Relaxed structures: Lu3ScHfN4

Shear strain was applied to Lu3ScHfN4 between [010] and [100]. The strain is the decrease of the right angle between them, in hundredths of a radian. Indices refer to the conventional cell of the ordered crystal (Cm). On the tetragonal axes of the simpler crystal in which Lu and Sc aren't told apart, [010] is of the type <001> and [100] is of the type <110>. Only the atoms relaxed in the strained cells.

Lu3ScHfN4 (Cm), +1.5% shear strain between [010] and [100], relaxed in r2SCAN (VASP):
9
Lattice="2.3903 5.2033 -0.0014 2.3126 -5.168 0.0014 -2.3512 0.0165 -5.2057" pbc="T T T"
N -0.018 -3.188 -4.17
Lu 0.019 2.165 -4.155
N 2.342 -0.948 -3.19
Lu -0.01 -1.019 -3.034
Sc 2.362 1.082 -2.2
N 0.01 1.027 -2.006
Lu 2.334 -2.123 -1.047
N 2.369 3.207 -1.02
Hf 2.312 -5.164 0.001

Lu3ScHfN4 (Cm), +1.5% shear strain between [010] and [100], relaxed in PBEsol (VASP):
9
Lattice="2.3713 5.1614 0 2.2941 -5.1264 0 -2.3325 0.015 -5.1639" pbc="T T T"
N -0.018 -3.157 -4.133
Lu 0.018 2.143 -4.12
N 2.324 -0.942 -3.162
Lu -0.01 -1.013 -3.014
Sc 2.343 1.076 -2.179
N 0.01 1.02 -1.992
Lu 2.316 -2.103 -1.04
N 2.351 3.173 -1.016
Hf 2.293 -5.123 0

Lu3ScHfN4 (Cm), +3% shear strain between [010] and [100], relaxed in r2SCAN (VASP):
9
Lattice="2.4292 5.2209 -0.0014 2.2737 -5.1504 0.0014 -2.351 -0.0012 -5.2057" pbc="T T T"
N -0.035 -3.188 -4.17
Lu 0.038 2.164 -4.155
N 2.333 -0.93 -3.191
Lu -0.021 -1.02 -3.035
Sc 2.372 1.1 -2.199
N 0.02 1.027 -2.005
Lu 2.317 -2.104 -1.047
N 2.386 3.224 -1.02
Hf 2.272 -5.146 0.001

Lu3ScHfN4 (Cm), +3% shear strain between [010] and [100], relaxed in PBEsol (VASP):
9
Lattice="2.4099 5.1789 0 2.2555 -5.1089 0 -2.3322 -0.0025 -5.1639" pbc="T T T"
N -0.037 -3.157 -4.134
Lu 0.036 2.143 -4.12
N 2.315 -0.925 -3.162
Lu -0.021 -1.013 -3.014
Sc 2.353 1.094 -2.179
N 0.019 1.02 -1.992
Lu 2.299 -2.086 -1.04
N 2.369 3.191 -1.015
Hf 2.254 -5.106 0

Lu3ScHfN4 (Cm), +4.5% shear strain between [010] and [100], relaxed in r2SCAN (VASP):
9
Lattice="2.4681 5.2385 -0.0014 2.2348 -5.1327 0.0014 -2.3507 -0.0188 -5.2057" pbc="T T T"
N -0.052 -3.189 -4.17
Lu 0.056 2.164 -4.156
N 2.323 -0.913 -3.191
Lu -0.033 -1.02 -3.037
Sc 2.383 1.119 -2.197
N 0.031 1.027 -2.005
Lu 2.299 -2.086 -1.047
N 2.404 3.242 -1.02
Hf 2.232 -5.129 0.001

Lu3ScHfN4 (Cm), +4.5% shear strain between [010] and [100], relaxed in PBEsol (VASP):
9
Lattice="2.4484 5.1963 0 2.217 -5.0914 0 -2.332 -0.02 -5.1639" pbc="T T T"
N -0.055 -3.158 -4.134
Lu 0.054 2.143 -4.12
N 2.306 -0.907 -3.163
Lu -0.031 -1.013 -3.015
Sc 2.363 1.112 -2.178
N 0.029 1.02 -1.991
Lu 2.282 -2.068 -1.04
N 2.388 3.209 -1.015
Hf 4.663 0.108 0
